Monoclinic CuAgCd4Ga2Se8 from first principles

CuAgCd4Ga2Se8 was derived from AgCd2GaSe4 (Pmn21) by replacing 50% of the Ag by Cu in an ordered pattern.

We optimised the atoms and lattice with plane-wave HSE06 in VASP, keeping the symmetry. For comparison we relaxed it with r2SCAN (VASP) and the machine-learned potential PET-OMAD-S+D3(BJ).

Computing times, on virtual CPUs of a shared Intel Xeon server
Method | k-points | One run
HSE06 (VASP) | 2×2×2 | 8.6 min on 16 CPUs
r2SCAN (VASP) | 3×4×4 | 4.2 min on 16 CPUs
TM (VASP) | 3×4×4 | 5 min on 8 CPUs
TPSSh (VASP) | 2×2×2 | 4.1 min on 16 CPUs
PET-OMAD-S+D3(BJ) | n/a | under 1 s on 1 CPU
One run is the wall time to compute the 16-atom cell from scratch, at fixed geometry with those k-points, plus any analysis of its bands, orbitals and charges, which differs between methods. Semilocal runs correct the energies, forces and stresses of HSE06 (VASP) for a coarse k-mesh, and a single run's time leaves them out.

The HSE06 k-mesh is coarse, which can put its gap about 0.1 eV off.

The crystal is monoclinic (Pm). Its primitive cell in extended XYZ format, in Å:
16
Lattice="8.4244 0 0 0 7.2498 -0.0095 0 -0.009 6.8847" pbc="T T T"
Ga 0 1.233 3.425
Ga 4.212 5.982 0.002
Se 0 6.26 2.449
Se 4.212 1.007 6.099
Se 0 1.098 5.854
Se 4.212 5.93 2.413
Se 1.984 2.366 2.671
Se 2.118 4.945 6.139
Se 6.44 2.366 2.671
Se 6.307 4.945 6.139
Cu 0 6.11 6.859
Ag 4.212 1.121 3.443
Cd 2.028 4.899 3.476
Cd 2.079 2.383 0.007
Cd 6.397 4.899 3.476
Cd 6.345 2.383 0.007

Method | Band gap (eV) | Formation energy (eV/atom) | Volume per atom (Å³) | Bulk modulus (GPa)
HSE06 | 1.42 | −0.673 | 26.28 | n/a
r2SCAN | 0.67 | −0.642 | 26.07 | n/a
PET-OMAD-S+D3(BJ) | n/a | −0.410 | 24.54 | 61

In HSE06 the gap is direct; the valence edge is mainly Se p and Cu d; the conduction edge is mainly Se s and Cd s. Local-orbital LDA in the program SIESTA disagrees on the band gap, giving 0.21 eV. PBEsol in the program VASP disagrees on the band gap, giving 0.24 eV.

At 0 K, PET-OMAD-S+D3(BJ) finds no imaginary vibration in a supercell of 32 atoms. Its HSE06 energy of mixing from AgCd2GaSe4 and CuCd2GaSe4 in the Pmn21 structure is +3 meV/atom.